Relaxed structures from a DFT study of interstitial Zn in ZrO2 (P21/c)

They can include metastable forms and reference structures, such as a clean host or a free molecule. Learned potentials proposed many of the starting structures, and made any amorphous part.

A periodic cell (O48ZnZr24, charge +2), relaxed in r2SCAN:
73
Lattice="6.0144 -5.2253 -5.2696 6.0144 5.2253 -5.2696 3.4302 0 10.5104" pbc="T T T"
O 8.467 0.829 -7.097
Zr 10.204 -0.236 -6.871
O 9.11 -1.816 -6.178
O 11.462 -1.251 -5.254
O 10.79 1.206 -5.323
O 6.259 -1.269 -5.198
O 6.22 3.949 -5.214
O 8.095 -3.448 -4.456
O 8.022 1.797 -4.472
Zr 10.017 -2.417 -4.337
Zr 9.74 2.854 -4.146
Zr 6.864 0.279 -3.837
Zr 12.036 0.194 -3.719
O 8.697 -0.837 -3.589
Zn 7.771 -2.376 -2.861
O 5.322 1.321 -2.807
O 5.263 -3.91 -2.741
O 10.455 1.364 -2.75
O 5.91 -1.434 -2.574
O 10.961 -1.343 -2.593
O 5.803 3.868 -2.596
O 7.623 -4.23 -1.883
O 7.669 0.856 -1.898
O 2.48 0.831 -1.807
O 12.784 0.861 -1.83
Zr 4.205 -0.22 -1.585
Zr 9.418 -0.169 -1.56
Zr 14.529 -0.22 -1.588
Zr 6.519 2.384 -1.195
Zr 6.241 -2.886 -0.92
O 3.074 -1.785 -0.871
O 8.153 -1.765 -0.932
O 8.212 3.506 -0.89
O 4.926 1.257 -0.192
O 10.032 1.279 -0.156
O 10.495 -1.261 0.038
O 5.33 -1.279 0.104
O 7.183 -3.492 0.814
O 7.209 1.757 0.754
O 12.341 1.771 0.786
Zr 8.96 -2.41 1.037
Zr 8.949 2.841 1.055
Zr 0.801 0.162 1.487
Zr 6.061 0.212 1.493
Zr 11.17 0.218 1.467
O 7.772 -0.883 1.736
O 12.913 -0.861 1.724
O 2.57 -0.828 1.779
O 7.766 4.359 1.774
O 4.461 1.367 2.447
O 9.616 -3.879 2.459
O 9.597 1.348 2.455
O 10.094 -1.357 2.673
O 4.91 -1.32 2.712
O 10.101 3.884 2.682
O 6.778 0.854 3.398
Zr 3.361 -0.185 3.693
Zr 8.524 -0.222 3.669
Zr 5.594 -2.804 4.124
Zr 10.749 -2.822 4.08
Zr 5.605 2.391 4.105
Zr 10.748 2.403 4.073
O 7.352 -1.755 4.387
O 7.331 3.468 4.379
O 9.199 -3.959 5.114
O 4.01 1.278 5.096
O 9.163 1.271 5.074
O 4.512 -1.252 5.332
O 6.328 1.747 6.037
Zr 8.068 -2.417 6.295
Zr 8.061 2.82 6.291
Zr 5.171 0.206 6.742
O 6.958 -0.848 7.023

A periodic cell (O48ZnZr24), relaxed in r2SCAN:
73
Lattice="6.0144 -5.2253 -5.2696 6.0144 5.2253 -5.2696 3.4302 0 10.5104" pbc="T T T"
O 8.464 0.851 -7.062
Zr 10.248 -0.197 -6.799
Zr 7.377 -2.844 -6.463
Zr 7.335 2.423 -6.395
O 9.116 -1.768 -6.121
O 10.875 1.255 -5.34
O 11.494 -1.249 -5.214
O 6.234 3.99 -5.172
O 6.346 -1.254 -5.131
O 8.363 -3.669 -4.651
O 8.079 1.788 -4.455
Zr 10.034 -2.425 -4.287
Zr 9.836 2.853 -4.154
Zr 6.863 0.35 -3.771
Zr 12.093 0.252 -3.76
Zr 6.887 -4.965 -3.674
Zn 7.423 -2.381 -3.452
O 8.668 -0.904 -3.53
O 5.339 1.418 -2.786
O 5.11 -3.932 -2.691
O 10.492 1.345 -2.748
O 10.999 -1.333 -2.582
O 5.818 3.904 -2.553
O 5.725 -1.19 -2.482
O 2.527 0.915 -1.937
O 7.699 0.878 -1.879
O 12.844 0.896 -1.853
O 7.596 -4.493 -1.711
Zr 9.433 -0.213 -1.556
Zr 14.579 -0.196 -1.57
Zr 4.196 -0.197 -1.522
Zr 6.54 2.418 -1.173
Zr 6.418 -2.834 -1.117
O 8.212 -1.743 -0.896
O 8.282 3.429 -0.86
O 3.05 -1.728 -0.816
O 5.003 1.277 -0.177
O 10.069 1.262 -0.14
O 5.373 -1.267 0.12
O 10.546 -1.263 0.056
O 7.228 -3.449 0.795
O 12.396 1.731 0.782
O 7.245 1.761 0.794
Zr 8.976 -2.398 1.035
Zr 8.975 2.839 1.077
Zr 6.091 0.202 1.495
Zr 11.198 0.23 1.499
O 2.629 -0.87 1.822
O 7.816 -0.862 1.77
O 12.9 -0.88 1.783
O 7.808 4.377 1.771
O 9.631 -3.878 2.448
O 4.511 1.348 2.467
O 9.617 1.357 2.48
O 4.99 -1.347 2.728
O 10.116 -1.349 2.699
O 10.128 3.897 2.708
O 6.826 0.863 3.415
Zr 3.387 -0.222 3.707
Zr 8.552 -0.219 3.701
Zr 5.64 -2.824 4.148
Zr 5.642 2.396 4.108
O 7.404 -1.743 4.429
O 7.352 3.513 4.386
O 9.258 -3.921 5.105
O 4.049 1.281 5.09
O 9.185 1.286 5.104
O 4.546 -1.269 5.341
O 6.381 1.751 6.003
Zr 8.09 2.888 6.322
Zr 8.131 -2.408 6.37
Zr 5.207 0.22 6.712
O 6.908 -0.879 7.039

A periodic cell (O48ZnZr24, charge +1, atomic moments summing to 0.8 μB), relaxed in r2SCAN:
73
Lattice="6.0144 -5.2253 -5.2696 6.0144 5.2253 -5.2696 3.4302 0 10.5104" pbc="T T T"
O 8.493 0.866 -7.086
Zr 10.247 -0.201 -6.817
Zr 7.373 -2.841 -6.453
Zr 7.346 2.421 -6.411
O 9.114 -1.76 -6.109
O 10.878 1.246 -5.343
O 11.49 -1.249 -5.215
O 6.239 3.967 -5.177
O 6.338 -1.285 -5.102
O 8.274 -3.597 -4.561
O 8.087 1.797 -4.474
Zr 10.039 -2.411 -4.276
Zr 9.835 2.854 -4.163
Zr 6.88 0.367 -3.791
Zr 12.085 0.234 -3.74
O 8.683 -0.869 -3.53
Zn 7.427 -2.312 -3.394
O 5.339 1.389 -2.789
O 10.489 1.351 -2.751
O 5.206 -3.909 -2.722
O 10.993 -1.333 -2.577
O 5.817 3.895 -2.559
O 5.802 -1.278 -2.517
O 2.536 0.894 -1.885
O 7.694 0.886 -1.882
O 7.626 -4.417 -1.787
O 12.836 0.89 -1.842
Zr 14.569 -0.202 -1.568
Zr 4.231 -0.211 -1.547
Zr 9.425 -0.207 -1.549
Zr 6.538 2.413 -1.164
Zr 6.416 -2.856 -1.046
O 8.204 -1.748 -0.894
O 8.262 3.466 -0.858
O 3.069 -1.729 -0.836
O 4.97 1.276 -0.171
O 10.059 1.267 -0.144
O 5.383 -1.267 0.109
O 10.542 -1.264 0.06
O 7.237 -3.469 0.811
O 12.375 1.737 0.775
O 7.239 1.762 0.785
Zr 8.983 -2.396 1.046
Zr 8.975 2.843 1.073
Zr 6.09 0.207 1.496
Zr 11.188 0.222 1.494
Zr 0.863 0.192 1.554
O 2.623 -0.872 1.806
O 7.815 -0.864 1.768
O 12.909 -0.874 1.778
O 7.802 4.37 1.784
O 9.641 -3.875 2.46
O 4.511 1.353 2.469
O 9.621 1.355 2.476
O 4.977 -1.338 2.719
O 10.119 -1.346 2.709
O 10.128 3.898 2.705
O 6.825 0.865 3.412
Zr 3.392 -0.209 3.704
Zr 8.546 -0.215 3.695
Zr 5.618 -2.822 4.131
Zr 5.637 2.393 4.114
O 7.392 -1.747 4.416
O 7.351 3.504 4.396
O 9.261 -3.937 5.119
O 4.047 1.279 5.101
O 9.193 1.279 5.095
O 4.548 -1.265 5.34
O 6.374 1.742 6.018
Zr 8.069 -2.413 6.335
Zr 8.077 2.867 6.317
Zr 5.196 0.218 6.73
O 6.928 -0.87 7.039

A periodic cell (O48ZnZr24, charge +2), relaxed in r2SCAN:
73
Lattice="6.0144 -5.2253 -5.2696 6.0144 5.2253 -5.2696 3.4302 0 10.5104" pbc="T T T"
O 8.504 0.771 -7.017
Zr 10.235 -0.262 -6.805
Zr 7.336 -2.868 -6.391
Zr 7.343 2.367 -6.377
O 9.118 -1.846 -6.11
O 10.963 1.212 -5.415
O 6.241 -1.323 -5.17
O 11.354 -1.32 -5.109
O 6.289 3.906 -5.146
O 8.03 -3.463 -4.423
O 8.114 1.751 -4.407
Zr 9.75 -2.411 -4.097
Zr 6.826 0.131 -3.745
Zr 12.095 0.17 -3.727
O 8.609 -0.858 -3.455
O 5.336 -3.944 -2.758
O 10.493 1.328 -2.776
Zn 7.784 2.833 -2.801
O 5.242 1.281 -2.694
O 5.821 -1.394 -2.55
O 10.938 -1.355 -2.507
O 5.949 3.749 -2.523
O 7.688 -4.4 -1.852
O 7.621 0.968 -1.855
O 2.448 0.759 -1.762
O 12.799 0.791 -1.809
Zr 4.204 -0.271 -1.559
Zr 14.557 -0.269 -1.554
Zr 9.387 -0.222 -1.54
Zr 6.536 -2.874 -1.148
O 3.127 -1.876 -0.88
Zr 6.255 2.29 -0.861
O 8.176 3.417 -0.89
O 8.231 -1.752 -0.845
O 10.032 1.237 -0.131
O 4.796 1.158 -0.005
O 5.467 -1.296 0.067
O 10.554 -1.294 0.109
O 7.222 -3.496 0.811
O 12.339 1.725 0.832
O 7.201 1.692 0.862
Zr 4.02 -2.463 0.977
Zr 8.97 -2.427 1.102
Zr 8.986 2.775 1.081
Zr 0.858 0.24 1.479
Zr 11.201 0.161 1.523
Zr 6.041 0.146 1.609
O 2.708 -0.874 1.731
O 7.796 -0.894 1.819
O 13.009 -0.869 1.788
O 7.794 4.307 1.775
O 9.607 -3.922 2.504
O 9.63 1.304 2.514
O 4.465 1.331 2.568
O 4.975 -1.386 2.722
O 10.127 -1.387 2.725
O 10.114 3.823 2.713
O 6.778 0.799 3.509
Zr 8.535 -0.266 3.73
Zr 3.415 -0.212 3.752
Zr 5.622 -2.877 4.151
Zr 5.609 2.382 4.175
O 7.362 -1.823 4.415
O 7.391 3.401 4.42
O 9.172 -4.007 5.126
O 4.028 1.238 5.16
O 9.223 1.21 5.178
O 4.502 -1.299 5.351
O 6.321 1.756 6.123
Zr 8.072 -2.446 6.338
Zr 8.08 2.767 6.353
Zr 5.17 0.178 6.783
O 6.926 -0.881 7.023

A periodic cell (O48ZnZr24, charge +1, atomic moments summing to 0.8 μB), relaxed in r2SCAN:
73
Lattice="6.0144 -5.2253 -5.2696 6.0144 5.2253 -5.2696 3.4302 0 10.5104" pbc="T T T"
O 8.546 0.867 -7.078
Zr 10.309 -0.185 -6.839
Zr 7.369 2.385 -6.397
O 8.931 -1.671 -6.036
O 10.942 1.261 -5.372
O 11.358 -1.283 -5.178
O 6.336 4.008 -5.225
O 6.199 -1.259 -5.107
O 8.052 -3.433 -4.42
O 8.088 1.762 -4.437
Zr 9.815 -2.389 -4.121
Zr 9.838 2.816 -4.142
Zr 6.942 0.222 -3.724
Zr 12.06 0.213 -3.744
O 8.653 -0.867 -3.428
O 5.348 -3.878 -2.716
O 5.363 1.291 -2.746
O 10.486 1.34 -2.746
O 5.966 3.918 -2.568
O 5.834 -1.369 -2.492
O 10.982 -1.346 -2.512
Zn 3.59 2.359 -2.139
O 7.696 -4.35 -1.806
O 7.667 0.866 -1.801
O 12.81 0.862 -1.825
O 2.473 0.862 -1.725
Zr 14.546 -0.219 -1.581
Zr 4.295 -0.329 -1.48
Zr 9.405 -0.211 -1.513
Zr 6.516 -2.85 -1.086
Zr 6.511 2.412 -1.106
O 3.105 -1.797 -0.824
O 8.235 -1.743 -0.802
O 8.238 3.48 -0.833
O 4.852 1.277 -0.143
O 10.053 1.272 -0.119
O 5.413 -1.271 0.135
O 10.554 -1.266 0.124
O 7.243 -3.483 0.837
O 7.207 1.763 0.818
O 12.344 1.785 0.827
Zr 8.96 -2.382 1.112
Zr 8.977 2.827 1.088
Zr 0.926 0.217 1.543
Zr 6.048 0.229 1.537
Zr 11.211 0.219 1.522
O 12.987 -0.793 1.741
O 2.689 -0.835 1.79
O 7.782 -0.845 1.811
O 7.786 4.358 1.785
O 9.615 -3.879 2.543
O 9.627 1.348 2.508
O 4.476 1.362 2.529
O 10.128 3.882 2.699
O 4.979 -1.344 2.751
O 10.096 -1.346 2.759
O 6.781 0.873 3.478
Zr 3.406 -0.215 3.736
Zr 8.509 -0.193 3.728
Zr 5.628 -2.83 4.154
Zr 5.617 2.415 4.186
Zr 10.558 -2.803 4.258
O 7.367 -1.754 4.441
O 7.374 3.476 4.407
O 9.226 1.279 5.116
O 9.113 -3.968 5.185
O 4.066 1.273 5.174
O 4.539 -1.257 5.367
O 6.389 1.786 6.171
Zr 8.235 2.874 6.237
Zr 8.052 -2.394 6.401
Zr 5.168 0.206 6.781
O 6.913 -0.853 7.106

A periodic cell (O48ZnZr24, charge +1, atomic moments summing to 0.8 μB), relaxed in r2SCAN:
73
Lattice="6.0144 -5.2253 -5.2696 6.0144 5.2253 -5.2696 3.4302 0 10.5104" pbc="T T T"
O 8.45 0.832 -7.088
Zr 10.218 -0.213 -6.852
O 9.109 -1.792 -6.16
O 11.484 -1.247 -5.256
O 10.796 1.212 -5.334
O 6.273 -1.271 -5.174
O 6.215 3.965 -5.197
O 8.211 -3.523 -4.51
O 8.023 1.79 -4.461
Zr 10.036 -2.41 -4.339
Zr 9.764 2.841 -4.158
Zr 6.848 0.286 -3.812
Zr 12.053 0.224 -3.743
O 8.668 -0.875 -3.57
Zn 7.723 -2.449 -2.959
O 5.315 1.367 -2.807
O 5.179 -3.912 -2.732
O 10.455 1.35 -2.748
O 10.978 -1.338 -2.603
O 5.798 3.883 -2.589
O 5.761 -1.288 -2.545
O 7.662 0.841 -1.883
O 2.474 0.869 -1.857
O 7.609 -4.395 -1.814
O 12.796 0.87 -1.839
Zr 4.188 -0.215 -1.574
Zr 9.417 -0.189 -1.569
Zr 14.539 -0.208 -1.582
Zr 6.525 2.391 -1.2
Zr 6.276 -2.851 -1.004
O 8.182 -1.795 -0.972
O 3.052 -1.77 -0.859
O 8.244 3.446 -0.893
O 4.945 1.266 -0.198
O 10.035 1.267 -0.15
O 10.5 -1.265 0.036
O 5.326 -1.267 0.11
O 7.18 -3.462 0.805
O 7.201 1.765 0.77
O 12.352 1.757 0.783
Zr 8.951 -2.412 1.028
Zr 8.944 2.837 1.06
Zr 0.825 0.191 1.528
Zr 6.059 0.204 1.488
Zr 11.171 0.222 1.476
O 7.785 -0.867 1.726
O 12.898 -0.868 1.737
O 2.589 -0.854 1.777
O 7.778 4.376 1.761
O 4.468 1.362 2.449
O 9.596 -3.87 2.46
O 9.59 1.35 2.462
O 10.094 -1.356 2.68
O 4.935 -1.339 2.711
O 10.096 3.888 2.693
O 6.782 0.851 3.4
Zr 3.362 -0.21 3.694
Zr 8.523 -0.225 3.673
Zr 5.601 -2.813 4.133
Zr 10.763 -2.821 4.08
Zr 5.61 2.39 4.101
Zr 10.745 2.405 4.089
O 7.36 -1.753 4.395
O 7.333 3.48 4.37
O 9.221 -3.943 5.128
O 4.011 1.275 5.091
O 9.157 1.266 5.08
O 4.514 -1.262 5.336
O 6.332 1.75 6.019
Zr 8.074 -2.398 6.327
Zr 8.06 2.842 6.297
Zr 5.16 0.218 6.732
O 6.897 -0.856 7.014

A periodic cell (O96ZnZr48, charge +2), relaxed in r2SCAN:
145
Lattice="-4.2916 10.4506 -5.2504 -4.2916 -10.4506 -5.2504 -6.8758 0 10.5295" pbc="T T T"
Zr -7.736 0.156 -8.975
Zn -6.804 2.855 -8.065
O -8.767 -1.345 -7.764
O -6.922 -4.357 -7.053
O -6.932 0.998 -7.091
Zr -10.388 -0.256 -6.771
Zr -8.107 -2.837 -6.343
O -6.397 -1.694 -6.066
Zr -8.328 2.325 -6.116
O -6.412 3.461 -6.14
O -4.531 -3.933 -5.378
O -4.538 1.284 -5.384
O -4.522 6.5 -5.365
O -4.492 -9.185 -5.338
O -9.79 1.192 -5.26
O -9.192 -1.29 -5.131
O -7.341 -3.49 -4.43
O -7.385 1.712 -4.39
O -7.348 6.951 -4.44
Zr -5.637 -7.644 -4.154
Zr -5.624 -2.377 -4.155
Zr -5.61 2.819 -4.159
Zr -5.635 8.044 -4.151
Zr -10.768 -2.405 -4.136
Zr -3.401 -4.921 -3.776
Zr -8.525 -5.014 -3.721
Zr -8.564 0.157 -3.659
Zr -3.378 0.221 -3.736
Zr -8.531 5.441 -3.704
Zr -3.373 5.443 -3.726
O -6.802 4.339 -3.466
O -6.75 -6.09 -3.427
O -11.95 -0.86 -3.429
O -6.808 -0.884 -3.424
O -5.009 -9.134 -2.681
O -10.087 -3.885 -2.726
O -4.956 -3.897 -2.745
O -10.113 1.346 -2.695
O -4.961 1.343 -2.749
O -4.955 6.567 -2.739
O -4.359 -6.66 -2.512
O -9.633 -1.356 -2.49
O -4.468 -1.356 -2.518
O -9.635 3.882 -2.503
O -4.47 3.873 -2.527
O -7.777 -4.38 -1.778
O -2.614 -4.36 -1.839
O -7.777 0.834 -1.775
O -12.946 0.865 -1.757
O -2.634 0.869 -1.807
O -7.78 6.083 -1.801
Zr -6.069 -5.445 -1.512
Zr -11.212 -0.222 -1.51
Zr -6.03 -0.235 -1.511
Zr -6.034 5.007 -1.527
Zr -8.965 -2.836 -1.074
Zr -3.808 -2.84 -1.102
Zr -8.909 2.395 -1.126
Zr -3.815 2.393 -1.104
Zr -8.974 7.613 -1.094
O -7.208 -7.009 -0.809
O -7.226 -1.757 -0.811
O -12.392 -1.736 -0.792
O -2.078 -1.749 -0.825
O -12.326 3.456 -0.834
O -7.189 3.465 -0.832
O -2.063 3.47 -0.814
O -7.236 8.674 -0.81
O -5.38 -3.979 -0.11
O -10.552 -3.946 -0.094
O -10.505 1.274 -0.113
O -5.38 1.262 -0.109
O -10.545 6.502 -0.09
O -5.382 6.482 -0.105
O -10.061 -6.485 0.129
O -10.062 -1.26 0.13
O -4.898 -1.283 0.117
O -9.972 3.993 0.088
O -4.88 3.956 0.119
O -4.938 -6.518 0.153
O -8.22 -3.472 0.84
O -3.062 1.733 0.826
O -8.218 1.77 0.835
O -8.211 6.982 0.835
O -8.262 -8.683 0.871
O -13.377 -3.468 0.85
O -13.338 1.785 0.879
Zr -11.414 2.827 1.004
Zr -11.644 -2.38 1.124
Zr -6.478 -2.399 1.108
Zr -6.468 2.835 1.113
Zr -6.554 -7.614 1.18
Zr -9.42 -4.986 1.539
Zr -9.368 0.212 1.54
Zr -4.259 0.21 1.531
Zr -9.365 5.47 1.548
O -7.679 -6.059 1.817
O -7.653 -0.866 1.814
O -2.526 -0.889 1.814
O -12.847 -0.844 1.835
O -12.753 4.389 1.751
O -7.641 4.369 1.815
O -10.982 -3.863 2.533
O -5.819 -3.88 2.523
O -5.824 1.348 2.522
O -10.966 1.37 2.51
O -10.97 6.576 2.539
O -5.337 -1.349 2.75
O -10.471 3.894 2.729
O -10.485 -6.563 2.762
O -10.511 -1.317 2.756
O -5.318 3.878 2.751
O -10.491 9.112 2.763
O -8.659 -4.349 3.473
O -3.52 0.845 3.469
O -8.65 0.867 3.462
O -8.636 6.105 3.465
Zr -6.908 -5.409 3.726
Zr -12.07 -0.198 3.746
Zr -6.905 -0.212 3.743
Zr -6.899 5.01 3.742
Zr -12.068 -5.441 3.751
Zr -12.023 5.061 3.76
Zr -9.82 -8.033 4.156
Zr -9.827 -2.802 4.151
Zr -9.815 2.401 4.162
Zr -4.683 2.392 4.164
Zr -9.818 7.627 4.171
O -8.09 -1.733 4.445
O -8.094 3.491 4.447
O -6.261 1.268 5.157
O -10.898 -6.482 5.401
O -10.927 -1.251 5.376
O -5.761 -1.265 5.379
O -10.948 3.966 5.37
O -10.935 9.173 5.386
O -9.079 -3.449 6.082
O -9.089 1.755 6.088
Zr -7.33 -2.378 6.367
Zr -7.344 2.83 6.368
Zr -5.118 0.211 6.802
O -8.517 -0.857 7.077
O -8.52 4.36 7.082
O -6.682 1.356 7.796
Zr -7.78 -0.213 8.998

A periodic cell (O96ZnZr48), relaxed in r2SCAN:
145
Lattice="-4.2916 10.4506 -5.2504 -4.2916 -10.4506 -5.2504 -6.8758 0 10.5295" pbc="T T T"
Zr -7.721 0.254 -8.879
Zn -7.178 2.84 -8.654
O -8.801 -1.361 -7.748
O -6.935 -4.378 -7.047
O -7.019 0.709 -6.911
Zr -10.384 -0.237 -6.732
Zr -8.113 -2.838 -6.347
Zr -8.192 2.378 -6.325
O -6.356 -1.799 -6.074
O -6.394 3.478 -6.104
O -6.34 -6.977 -6.036
O -4.478 -9.153 -5.359
O -4.546 -3.95 -5.355
O -4.538 1.275 -5.374
O -4.541 6.492 -5.367
O -9.746 1.24 -5.298
O -9.205 -1.285 -5.12
O -7.374 -3.477 -4.417
O -7.38 1.757 -4.407
O -7.353 6.954 -4.44
Zr -5.639 2.824 -4.16
Zr -5.617 -7.644 -4.093
Zr -10.781 -2.403 -4.133
Zr -5.655 -2.363 -4.143
Zr -5.631 8.07 -4.139
Zr -8.548 -5.009 -3.716
Zr -3.449 -4.875 -3.722
Zr -8.558 0.222 -3.721
Zr -3.39 0.226 -3.723
Zr -8.542 5.439 -3.721
Zr -3.392 5.44 -3.725
O -6.803 4.358 -3.45
O -6.837 -6.098 -3.426
O -11.96 -0.877 -3.433
O -6.811 -0.852 -3.443
O -10.139 -3.876 -2.722
O -4.989 -3.815 -2.721
O -10.116 1.347 -2.716
O -4.96 1.354 -2.738
O -4.962 6.564 -2.739
O -5.212 -9.177 -2.644
O -9.643 -1.336 -2.49
O -4.473 -1.316 -2.5
O -9.638 3.883 -2.506
O -4.473 3.878 -2.513
O -4.58 -6.419 -2.446
O -12.914 0.888 -1.865
O -7.827 -4.336 -1.796
O -2.621 -4.323 -1.836
O -7.777 0.865 -1.803
O -2.622 0.89 -1.806
O -7.795 6.08 -1.797
Zr -6.116 -5.426 -1.474
Zr -11.214 -0.22 -1.512
Zr -6.047 -0.213 -1.514
Zr -6.044 5.009 -1.525
Zr -8.989 -2.818 -1.082
Zr -3.821 -2.811 -1.081
Zr -8.922 2.398 -1.13
Zr -3.809 2.4 -1.086
Zr -8.981 7.608 -1.093
O -7.265 -6.978 -0.798
O -12.408 -1.722 -0.786
O -7.246 -1.735 -0.808
O -2.096 -1.719 -0.809
O -7.209 3.477 -0.821
O -7.262 8.668 -0.793
O -10.56 -3.946 -0.091
O -5.397 -3.946 -0.097
O -10.473 1.277 -0.126
O -5.391 1.272 -0.11
O -10.561 6.496 -0.092
O -5.401 6.488 -0.109
O -10.083 -6.484 0.135
O -4.948 -6.495 0.149
O -10.08 -1.259 0.138
O -4.917 -1.267 0.124
O -9.992 3.98 0.099
O -4.9 3.959 0.12
O -13.118 1.576 0.664
O -8.248 -8.696 0.835
O -8.229 -3.475 0.836
O -3.066 1.726 0.829
O -8.215 1.761 0.837
O -8.23 6.97 0.839
O -13.387 -3.478 0.851
Zr -11.446 2.808 1.026
Zr -6.507 -7.623 1.129
Zr -11.66 -2.377 1.137
Zr -6.489 -2.396 1.109
Zr -6.48 2.84 1.115
Zr -9.418 -4.993 1.542
Zr -9.381 0.212 1.542
Zr -4.255 0.217 1.544
Zr -9.392 5.469 1.551
O -7.684 -6.079 1.817
O -7.669 -0.868 1.819
O -2.562 -0.911 1.836
O -12.828 4.319 1.791
O -7.671 4.365 1.824
O -12.841 -0.877 1.868
O -10.993 -3.877 2.541
O -5.83 -3.885 2.519
O -5.848 1.348 2.515
O -10.968 1.351 2.52
O -10.993 6.575 2.535
O -5.363 -1.358 2.75
O -10.49 3.889 2.736
O -10.495 -6.569 2.768
O -10.489 -1.342 2.758
O -5.356 3.885 2.756
O -10.494 9.115 2.767
O -8.659 -4.339 3.462
O -3.575 0.82 3.494
O -8.652 0.872 3.464
O -8.662 6.112 3.471
Zr -6.917 -5.423 3.724
Zr -6.917 -0.217 3.741
Zr -6.924 5.018 3.747
Zr -12.076 -5.451 3.766
Zr -12.088 -0.23 3.765
Zr -12.065 5.01 3.76
Zr -9.796 -8.08 4.108
Zr -9.841 -2.812 4.16
Zr -9.839 2.393 4.167
Zr -4.698 2.391 4.159
Zr -9.848 7.636 4.187
O -8.059 -6.961 4.432
O -8.107 -1.733 4.452
O -8.113 3.493 4.453
O -6.275 1.269 5.15
O -10.842 -6.492 5.448
O -10.931 -1.26 5.395
O -5.779 -1.273 5.376
O -10.936 3.963 5.377
O -10.948 9.202 5.403
O -9.086 -3.454 6.088
O -9.088 1.75 6.087
Zr -7.344 -2.377 6.377
Zr -7.356 2.835 6.369
Zr -5.112 0.213 6.765
O -8.526 -0.86 7.09
O -8.532 4.352 7.094
O -6.68 1.344 7.776
Zr -7.771 -0.205 9.023

A periodic cell (O96ZnZr48, charge +1, atomic moments summing to 0.8 μB), relaxed in r2SCAN:
145
Lattice="-4.2916 10.4506 -5.2504 -4.2916 -10.4506 -5.2504 -6.8758 0 10.5295" pbc="T T T"
Zr -7.718 0.177 -8.922
Zn -7.164 2.915 -8.579
O -8.783 -1.361 -7.756
O -6.921 -4.375 -7.052
O -6.975 0.776 -6.99
Zr -10.372 -0.238 -6.749
Zr -8.107 -2.845 -6.345
Zr -8.184 2.356 -6.254
O -6.367 -1.77 -6.072
O -6.388 3.471 -6.108
O -4.532 -3.954 -5.368
O -4.529 1.269 -5.376
O -4.533 6.487 -5.366
O -4.471 -9.174 -5.343
O -9.738 1.226 -5.298
O -9.196 -1.29 -5.127
O -7.358 -3.491 -4.425
O -7.362 1.73 -4.399
O -7.351 6.951 -4.437
Zr -5.647 -2.369 -4.151
Zr -5.619 2.821 -4.159
Zr -5.675 -7.646 -4.128
Zr -10.771 -2.406 -4.138
Zr -5.633 8.05 -4.142
Zr -8.547 -5.011 -3.717
Zr -3.426 -4.858 -3.741
Zr -8.556 0.196 -3.705
Zr -3.38 0.216 -3.729
Zr -8.537 5.432 -3.716
Zr -3.38 5.436 -3.729
O -6.797 4.348 -3.453
O -6.814 -6.1 -3.428
O -11.949 -0.875 -3.432
O -6.808 -0.869 -3.437
O -5.1 -9.152 -2.68
O -10.117 -3.884 -2.725
O -4.978 -3.844 -2.731
O -10.11 1.339 -2.712
O -4.954 1.344 -2.741
O -4.952 6.558 -2.738
O -4.506 -6.508 -2.477
O -9.629 -1.351 -2.496
O -4.468 -1.333 -2.508
O -9.631 3.874 -2.504
O -4.467 3.872 -2.519
O -7.799 -4.359 -1.793
O -2.618 -4.33 -1.839
O -7.778 0.848 -1.793
O -12.918 0.869 -1.812
O -2.618 0.879 -1.806
O -7.784 6.077 -1.798
Zr -6.084 -5.443 -1.491
Zr -11.198 -0.231 -1.514
Zr -6.043 -0.227 -1.514
Zr -6.04 5.003 -1.526
Zr -8.971 -2.834 -1.083
Zr -3.816 -2.819 -1.086
Zr -8.919 2.389 -1.124
Zr -3.821 2.388 -1.106
Zr -8.971 7.604 -1.094
O -7.242 -6.985 -0.801
O -7.232 -1.752 -0.81
O -12.393 -1.739 -0.794
O -2.084 -1.733 -0.812
O -12.344 3.472 -0.802
O -7.201 3.466 -0.824
O -2.051 3.465 -0.8
O -7.245 8.677 -0.804
O -10.548 -3.956 -0.094
O -5.388 -3.965 -0.104
O -10.494 1.27 -0.116
O -5.388 1.26 -0.112
O -10.549 6.493 -0.092
O -5.392 6.481 -0.108
O -10.069 -6.494 0.138
O -4.932 -6.507 0.146
O -10.064 -1.266 0.129
O -4.907 -1.28 0.122
O -9.985 3.977 0.101
O -4.89 3.951 0.118
O -8.239 -8.701 0.846
O -13.375 -3.487 0.844
O -8.22 -3.484 0.837
O -13.205 1.64 0.769
O -3.078 1.723 0.821
O -8.215 1.757 0.836
O -8.217 6.972 0.835
Zr -11.428 2.813 1.043
Zr -6.507 -7.627 1.138
Zr -11.642 -2.394 1.124
Zr -6.482 -2.406 1.111
Zr -6.474 2.831 1.114
Zr -9.409 -5.001 1.542
Zr -9.371 0.202 1.54
Zr -4.26 0.2 1.542
Zr -9.376 5.466 1.549
O -7.679 -6.089 1.825
O -12.836 -0.888 1.846
O -7.656 -0.874 1.817
O -2.537 -0.896 1.823
O -12.796 4.354 1.786
O -7.655 4.36 1.82
O -10.982 -3.884 2.537
O -5.822 -3.89 2.521
O -10.956 1.348 2.521
O -5.832 1.341 2.519
O -10.979 6.57 2.535
O -10.48 3.885 2.737
O -10.49 -6.573 2.779
O -5.345 -1.359 2.751
O -10.489 -1.343 2.751
O -5.338 3.876 2.755
O -10.486 9.108 2.768
O -8.652 -4.351 3.467
O -3.537 0.837 3.476
O -8.644 0.863 3.463
O -8.647 6.101 3.466
Zr -6.91 -5.431 3.728
Zr -6.907 -0.219 3.743
Zr -6.91 5.006 3.747
Zr -12.07 -5.451 3.758
Zr -12.072 -0.226 3.754
Zr -12.053 5.015 3.763
Zr -9.8 -8.075 4.122
Zr -9.826 -2.81 4.149
Zr -9.822 2.387 4.169
Zr -4.686 2.388 4.164
Zr -9.831 7.621 4.179
O -8.092 -1.738 4.448
O -8.1 3.485 4.452
O -6.261 1.263 5.154
O -10.924 -1.266 5.387
O -5.763 -1.273 5.379
O -10.928 3.958 5.375
O -10.933 9.176 5.403
O -10.844 -6.522 5.478
O -9.075 -3.443 6.082
O -9.081 1.743 6.088
Zr -7.325 -2.378 6.375
Zr -7.347 2.826 6.37
Zr -5.104 0.208 6.782
O -8.516 -0.864 7.088
O -8.52 4.349 7.092
O -6.674 1.343 7.784
Zr -7.769 -0.214 9.015
